Relaxed structures: CuGaO2

The amount of V in CuGaO2 was varied, by putting it in place of one Ga atom in cells of 28 and 16 atoms. In each cell the atoms and the lattice relaxed.

V substituting for Ga in CuGaO2 (R-3m), 14.3% V, spin-polarized, relaxed in r2SCAN (VASP):
{"group": "R-3", "cell": {"a": 7.903, "c": 17.158}, "sites": [["Cu", "3a", 0, 0, 0], ["Cu", "18f", 0.0479, 0.8085, 0.6663], ["Ga", "18f", 0.0464, 0.8096, 0.1668], ["O", "6c", 0, 0, 0.1081], ["O", "18f", 0.0469, 0.8091, 0.7743], ["O", "18f", 0.0488, 0.8058, 0.5585], ["V", "3b", 0, 0, 0.5]]}

V substituting for Ga in CuGaO2 (R-3m), 14.3% V, spin-polarized, relaxed in PBEsol (VASP):
{"group": "R-3", "cell": {"a": 7.897, "c": 17.096}, "sites": [["Cu", "3a", 0, 0, 0], ["Cu", "18f", 0.0474, 0.8089, 0.6661], ["Ga", "18f", 0.0466, 0.8095, 0.1668], ["O", "6c", 0, 0, 0.1078], ["O", "18f", 0.0469, 0.8091, 0.774], ["O", "18f", 0.0484, 0.8071, 0.5586], ["V", "3b", 0, 0, 0.5]]}

V substituting for Ga in CuGaO2 (R-3m), 25% V, spin-polarized, relaxed in r2SCAN (VASP):
{"group": "R-3m", "cell": {"a": 5.996, "c": 17.125}, "sites": [["Cu", "3b", 0, 0, 0.5], ["Cu", "9d", 0, 0.5, 0.5], ["Ga", "9e", 0, 0.5, 0], ["O", "6c", 0, 0, 0.3922], ["O", "18h", 0.0052, 0.5026, 0.3919], ["V", "3a", 0, 0, 0]]}

V substituting for Ga in CuGaO2 (R-3m), 25% V, spin-polarized, relaxed in PBEsol (VASP):
{"group": "R-3m", "cell": {"a": 5.973, "c": 17.1}, "sites": [["Cu", "3b", 0, 0, 0.5], ["Cu", "9d", 0, 0.5, 0.5], ["Ga", "9e", 0, 0.5, 0], ["O", "6c", 0, 0, 0.3924], ["O", "18h", 0.0015, 0.5008, 0.3923], ["V", "3a", 0, 0, 0]]}

V substituting for Ga in CuGaO2 (R-3m), 25% V, spin-polarized, relaxed in LDA+U (GPAW):
{"group": "R-3m", "cell": {"a": 5.968, "c": 16.983}, "sites": [["Cu", "3b", 0, 0, 0.5], ["Cu", "9d", 0, 0.5, 0.5], ["Ga", "9e", 0, 0.5, 0], ["O", "6c", 0, 0, 0.3928], ["O", "18h", 0.0028, 0.5014, 0.3927], ["V", "3a", 0, 0, 0]]}
